Computed properties of Cs2NaInBr5Cl (I4mm)

This crystal was modelled from Cs2AgInCl6 (R-3) by replacing Ag by Na, then replacing 83.3% of the Cl by Br in an ordered pattern.

How was it computed?
Structure relaxed by r2SCAN in our DFT code. Also run on that structure: the hybrid HSE06 (VASP). Relaxed separately: PBEsol (our DFT code).

Computing times, on virtual CPUs of a shared AMD EPYC server
Method | k-points | One run
r2SCAN (our DFT code) | 4×4×4 | 55 s on 1 CPU
PBEsol (our DFT code) | 4×4×4 | 35 s on 1 CPU
r2SCAN+D3(BJ) (our DFT code) | 4×4×4 | 43 s on 1 CPU
HSE06 (VASP) | 2×2×2 | not given
M06-HF (VASP) | 2×2×2 | not given
One run is the wall time to compute the 10-atom cell from scratch, at fixed geometry with those k-points, plus any analysis of its bands, orbitals and charges, which differs between methods.

The formation energy's elemental references include the Br2 molecule.

What does the calculation predict?
Property | r2SCAN | HSE06 | PBEsol
Band gap (eV) | 2.59 | 3.23 | 2.01
Formation energy (eV/atom) | −1.787 | n/a | −1.570
Volume per atom (Å³) | 34.00 | n/a | 33.14
Harmonic-mean electron mass (m_e) | 0.370 | n/a | 0.321
Long-wavelength refractive index | 1.75 | n/a | 1.83

In r2SCAN the gap is direct; the valence edge is mainly Br p; the conduction edge is mainly In s and Na s. M06-HF typically makes a semiconductor's gap 4.5 eV too wide. The hybrid M06-HF in the program VASP disagrees on the band gap, giving 8.72 eV.

What is known of its stability?
At 0 K, r2SCAN finds a vibration that is very soft or unstable.

Where are the atoms?
The crystal is tetragonal (I4mm). Its primitive cell in fractional coordinates:
a, b, c = 7.801, 7.801, 7.902 Å; α, β, γ = 59.57°, 59.57°, 60.86°
Br 0.2631 0.744 0.7369
Br 0.744 0.2631 0.256
Br 0.744 0.2631 0.7369
Br 0.2631 0.744 0.256
Br 0.2576 0.2576 0.7424
Cl 0.736 0.736 0.264
Na 0.9869 0.9869 0.0131
In 0.503 0.503 0.497
Cs 0.2512 0.2512 0.2488
Cs 0.7512 0.7512 0.7488